Relaxed structures: ZrS2

In ZrS2, every S atom was replaced by Se or Te. Each began in the structure of ZrS2, and the atoms and the lattice relaxed within its symmetry.

ZrS2 (P21/m), relaxed in r2SCAN (our DFT code):
{"group": "P2_1/m", "cell": {"a": 5.1, "b": 3.851, "c": 6.597, "beta": 107.97}, "sites": [["S", "2e", 0.2675, 0.25, 0.0663], ["S", "2e", 0.275, 0.25, 0.568], ["Zr", "2e", 0.1397, 0.75, 0.2739]]}

ZrS2 (P21/m), relaxed in PBEsol (our DFT code):
{"group": "P2_1/m", "cell": {"a": 5.044, "b": 3.77, "c": 6.518, "beta": 108.07}, "sites": [["S", "2e", 0.2754, 0.25, 0.0645], ["S", "2e", 0.2786, 0.25, 0.5705], ["Zr", "2e", 0.1387, 0.75, 0.2731]]}

ZrS2 (P21/m), relaxed in AM05 (VASP):
{"group": "P2_1/m", "cell": {"a": 5.057, "b": 3.78, "c": 6.522, "beta": 108.04}, "sites": [["S", "2e", 0.2729, 0.25, 0.0652], ["S", "2e", 0.2781, 0.25, 0.5699], ["Zr", "2e", 0.1378, 0.75, 0.2734]]}

ZrS2 (P21/m), relaxed in MS0 (VASP):
{"group": "P2_1/m", "cell": {"a": 5.089, "b": 3.884, "c": 6.626, "beta": 107.9}, "sites": [["S", "2e", 0.2644, 0.25, 0.068], ["S", "2e", 0.2741, 0.25, 0.5663], ["Zr", "2e", 0.1396, 0.75, 0.2739]]}

ZrSe2 (P21/m), relaxed in r2SCAN (our DFT code):
{"group": "P2_1/m", "cell": {"a": 5.414, "b": 3.971, "c": 6.935, "beta": 107.93}, "sites": [["Se", "2e", 0.2718, 0.25, 0.0648], ["Se", "2e", 0.2769, 0.25, 0.5692], ["Zr", "2e", 0.1346, 0.75, 0.2737]]}

ZrSe2 (P21/m), relaxed in AM05 (VASP):
{"group": "P2_1/m", "cell": {"a": 5.353, "b": 3.892, "c": 6.864, "beta": 108.01}, "sites": [["Se", "2e", 0.2784, 0.25, 0.0636], ["Se", "2e", 0.281, 0.25, 0.5716], ["Zr", "2e", 0.1336, 0.75, 0.273]]}

ZrSe2 (P21/m), relaxed in MS0 (VASP):
{"group": "P2_1/m", "cell": {"a": 5.383, "b": 4.003, "c": 6.966, "beta": 107.94}, "sites": [["Se", "2e", 0.2701, 0.25, 0.0662], ["Se", "2e", 0.2769, 0.25, 0.5677], ["Zr", "2e", 0.1357, 0.75, 0.2739]]}

ZrTe2 (P21/m), relaxed in r2SCAN (our DFT code):
{"group": "P2_1/m", "cell": {"a": 5.839, "b": 4.228, "c": 7.596, "beta": 107.88}, "sites": [["Te", "2e", 0.271, 0.25, 0.0634], ["Te", "2e", 0.2804, 0.25, 0.5705], ["Zr", "2e", 0.1355, 0.75, 0.2766]]}

ZrTe2 (P21/m), relaxed in PBEsol (our DFT code):
{"group": "P2_1/m", "cell": {"a": 5.728, "b": 4.076, "c": 7.532, "beta": 107.96}, "sites": [["Te", "2e", 0.28, 0.25, 0.0605], ["Te", "2e", 0.2869, 0.25, 0.5754], ["Zr", "2e", 0.1363, 0.75, 0.2771]]}

ZrTe2 (P21/m), relaxed in MS0 (VASP):
{"group": "P2_1/m", "cell": {"a": 5.748, "b": 4.223, "c": 7.623, "beta": 108.06}, "sites": [["Te", "2e", 0.2732, 0.25, 0.0638], ["Te", "2e", 0.283, 0.25, 0.5699], ["Zr", "2e", 0.1376, 0.75, 0.2769]]}

ZrSe2 (P21/m), held on the lattice of ZrS2, relaxed in r2SCAN (our DFT code):
{"group": "P2_1/m", "cell": {"a": 5.101, "b": 3.85, "c": 6.597, "beta": 107.96}, "sites": [["Se", "2e", 0.2828, 0.25, 0.5736], ["Se", "2e", 0.2937, 0.25, 0.0627], ["Zr", "2e", 0.1379, 0.75, 0.2708]]}

ZrSe2 (P21/m), held on the lattice of ZrS2, relaxed in PBEsol (our DFT code):
{"group": "P2_1/m", "cell": {"a": 5.044, "b": 3.77, "c": 6.518, "beta": 108.07}, "sites": [["Se", "2e", 0.2877, 0.25, 0.5764], ["Se", "2e", 0.3035, 0.25, 0.0626], ["Zr", "2e", 0.1342, 0.75, 0.2691]]}

ZrSe2 (P21/m), held on the lattice of ZrS2, relaxed in MS0 (VASP):
{"group": "P2_1/m", "cell": {"a": 5.089, "b": 3.884, "c": 6.626, "beta": 107.91}, "sites": [["Se", "2e", 0.2822, 0.25, 0.5713], ["Se", "2e", 0.2946, 0.25, 0.064], ["Zr", "2e", 0.1375, 0.75, 0.2697]]}
